Relaxed structures: Ag

Films of Ag with (111) faces were cut to different thicknesses. Each has the bulk's composition, and bare surfaces. The in-plane lattice was held at the bulk's, and all atoms relaxed.

The (111) surface of Ag (Fm-3m), 16.4 Å film, relaxed in PBEsol:
7
Lattice="2.8666 0 0 -1.4333 2.4826 0 0 0 27.0439" pbc="T T F"
Ag 0 1.655 6.507
Ag 1.433 0.828 8.837
Ag 0 0 11.178
Ag 0 1.655 13.522
Ag 1.433 0.828 15.866
Ag 0 0 18.207
Ag 0 1.655 20.537

The (111) surface of Ag (Fm-3m), 21.1 Å film, relaxed in PBEsol:
9
Lattice="2.8666 0 0 -1.4333 2.4826 0 0 0 31.7251" pbc="T T F"
Ag 0 1.655 6.505
Ag 1.433 0.828 8.832
Ag 0 0 11.172
Ag 0 1.655 13.518
Ag 1.433 0.828 15.863
Ag 0 0 18.207
Ag 0 1.655 20.553
Ag 1.433 0.828 22.893
Ag 0 0 25.221
